Relaxed structures: ZrTe2

In a sheet of ZrTe2, a fraction x of the Te atoms was replaced by S. Every composition used one cell of 9 atoms with 6 of these sites, and the atoms and the in-plane lattice relaxed.

A sheet of ZrTe2, relaxed in PBEsol (GPAW):
9
Lattice="5.8308 3.3664 0 -5.8308 3.3664 0 0 0 16.4564" pbc="T T F"
Te -1.944 1.122 6.429
Te 1.944 1.122 6.429
Te 0 4.489 6.429
Zr 0 0 8.228
Zr -1.944 3.366 8.228
Zr 1.944 3.366 8.228
Te -3.887 2.244 10.028
Te 0 2.244 10.028
Te 3.887 2.244 10.028

A sheet of Zr3Te4S2, relaxed in PBEsol (GPAW):
9
Lattice="5.6882 3.2962 0 -5.6882 3.2962 0 0 0 16.5061" pbc="T T F"
Te -3.75 4.372 6.41
Te 3.75 4.372 6.41
S 0 4.445 6.899
Zr 0 0 8.253
Zr -1.792 3.296 8.253
Zr 1.792 3.296 8.253
S 0 2.148 9.607
Te -3.75 2.22 10.096
Te 3.75 2.22 10.096

A sheet of Zr3TeS5, relaxed in PBEsol (GPAW):
9
Lattice="5.5093 3.1808 0 -5.5093 3.1808 0 0 0 16.2724" pbc="T T F"
S 1.875 1.082 6.668
S 3.673 4.197 6.668
S -0.038 4.263 6.668
Zr 0.041 0.023 8.067
Zr -1.836 3.134 8.067
Zr 1.796 3.204 8.067
S -3.673 2.121 9.513
S 0 2.121 9.513
Te 3.673 2.121 9.994
